Relaxed structures: Ga2NP

In Ga2NP, every P atom was replaced by As or Sb. Each began in the structure of Ga2NP, and the atoms and the lattice relaxed within its symmetry.

Ga2NAs (Pm), relaxed in PBEsol (VASP):
{"group": "Pm", "cell": {"a": 6.201, "b": 3.576, "c": 11.917, "beta": 90.14}, "sites": [["As", "1a", 0.3436, 0, 0.0816], ["As", "1b", 0.1675, 0.5, 0.7992], ["As", "1b", 0.8199, 0.5, 0.0676], ["As", "1b", 0.8382, 0.5, 0.561], ["Ga", "1a", 0.336, 0, 0.2836], ["Ga", "1a", 0.3661, 0, 0.717], ["Ga", "1a", 0.6418, 0, 0.4848], ["Ga", "1a", 0.6553, 0, 0.9667], ["Ga", "1b", 0.1697, 0.5, 0.9978], ["Ga", "1b", 0.208, 0.5, 0.4965], ["Ga", "1b", 0.7859, 0.5, 0.7594], ["Ga", "1b", 0.8283, 0.5, 0.2826], ["N", "1a", 0.349, 0, 0.5484], ["N", "1a", 0.6484, 0, 0.8015], ["N", "1a", 0.6628, 0, 0.3216], ["N", "1b", 0.1796, 0.5, 0.3307]]}

Ga2NSb (Pm), unstable to distortion according to a learned potential, relaxed in PBEsol (VASP):
{"group": "Pm", "cell": {"a": 5.966, "b": 3.267, "c": 14.931, "beta": 98.54}, "sites": [["Ga", "1a", 0.0216, 0, 0.302], ["Ga", "1a", 0.2247, 0, 0.8734], ["Ga", "1a", 0.2438, 0, 0.6587], ["Ga", "1a", 0.7774, 0, 0.4762], ["Ga", "1b", 0.0556, 0.5, 0.9837], ["Ga", "1b", 0.2136, 0.5, 0.4756], ["Ga", "1b", 0.518, 0.5, 0.3039], ["Ga", "1b", 0.8563, 0.5, 0.7502], ["N", "1a", 0.0379, 0, 0.7511], ["N", "1a", 0.0933, 0, 0.5197], ["N", "1a", 0.7053, 0, 0.3455], ["N", "1b", 0.2037, 0.5, 0.345], ["Sb", "1a", 0.8979, 0, 0.122], ["Sb", "1b", 0.4492, 0.5, 0.1218], ["Sb", "1b", 0.5953, 0.5, 0.5887], ["Sb", "1b", 0.6062, 0.5, 0.8826]]}

Ga2NAs (Pm), held on the lattice of Ga2NP, relaxed in PBEsol (VASP):
{"group": "Pm", "cell": {"a": 6.076, "b": 3.504, "c": 11.592, "beta": 90.17}, "sites": [["As", "1a", 0.3455, 0, 0.0831], ["As", "1b", 0.1642, 0.5, 0.7981], ["As", "1b", 0.8226, 0.5, 0.0695], ["As", "1b", 0.84, 0.5, 0.5622], ["Ga", "1a", 0.3342, 0, 0.2844], ["Ga", "1a", 0.3641, 0, 0.716], ["Ga", "1a", 0.6442, 0, 0.4839], ["Ga", "1a", 0.657, 0, 0.9681], ["Ga", "1b", 0.1721, 0.5, 0.9974], ["Ga", "1b", 0.208, 0.5, 0.4971], ["Ga", "1b", 0.7815, 0.5, 0.7616], ["Ga", "1b", 0.8325, 0.5, 0.2823], ["N", "1a", 0.3481, 0, 0.5463], ["N", "1a", 0.6455, 0, 0.8017], ["N", "1a", 0.6654, 0, 0.319], ["N", "1b", 0.1751, 0.5, 0.3292]]}
